Relaxed structures: Ta2NiS5

In a sheet of Ta2NiS5, every Ta atom was replaced by V or Nb. Each began in the structure of Ta2NiS5, and the atoms and the in-plane lattice relaxed within its symmetry.

A sheet of Ta2NiS5, relaxed in PBE (VASP):
16
Lattice="15.1708 0 0 0 3.415 0 0 0 17.0781" pbc="T T F"
S 9.641 1.707 6.472
S 13.115 1.707 6.472
S 0.772 0 7.294
S 6.814 0 7.294
S 3.793 1.707 7.74
Ni 11.378 1.707 7.863
Ta 9.213 0 8.164
Ta 13.543 0 8.164
Ta 1.628 1.707 8.915
Ta 5.958 1.707 8.915
Ni 3.793 0 9.215
S 11.378 0 9.338
S 8.357 1.707 9.784
S 14.399 1.707 9.784
S 2.056 0 10.606
S 5.53 0 10.606

A sheet of V2NiS5, relaxed in PBE (VASP):
16
Lattice="14.5722 0 0 0 3.1942 0 0 0 17.0377" pbc="T T F"
S 9.2 1.597 6.475
S 12.659 1.597 6.475
S 0.745 0 7.318
S 6.541 0 7.318
S 3.643 1.597 7.756
Ni 10.929 1.597 7.78
V 8.814 0 8.148
V 13.044 0 8.148
V 1.528 1.597 8.89
V 5.758 1.597 8.89
Ni 3.643 0 9.258
S 10.929 0 9.282
S 8.031 1.597 9.719
S 13.827 1.597 9.719
S 1.914 0 10.562
S 5.372 0 10.562

A sheet of Nb2NiS5, relaxed in PBE (VASP):
16
Lattice="15.2236 0 0 0 3.4032 0 0 0 17.1699" pbc="T T F"
S 9.708 1.702 6.56
S 13.128 1.702 6.56
S 0.744 0 7.306
S 6.868 0 7.306
S 3.806 1.702 7.744
Ni 11.418 1.702 7.96
Nb 9.242 0 8.259
Nb 13.594 0 8.259
Nb 1.63 1.702 8.911
Nb 5.982 1.702 8.911
Ni 3.806 0 9.21
S 11.418 0 9.426
S 8.356 1.702 9.863
S 14.48 1.702 9.863
S 2.096 0 10.61
S 5.516 0 10.61

A sheet of V2NiS5, held on the lattice of Ta2NiS5, relaxed in PBE (VASP):
16
Lattice="15.1562 0 0 0 3.4099 0 0 0 17.0781" pbc="T T F"
S 9.598 1.705 6.669
S 13.136 1.705 6.669
S 0.688 0 7.442
S 6.891 0 7.442
S 3.789 1.705 7.706
Ni 11.367 1.705 7.946
V 9.276 0 8.277
V 13.458 0 8.277
V 1.698 1.705 8.801
V 5.88 1.705 8.801
Ni 3.789 0 9.132
S 11.367 0 9.372
S 8.266 1.705 9.636
S 14.469 1.705 9.636
S 2.02 0 10.409
S 5.558 0 10.409
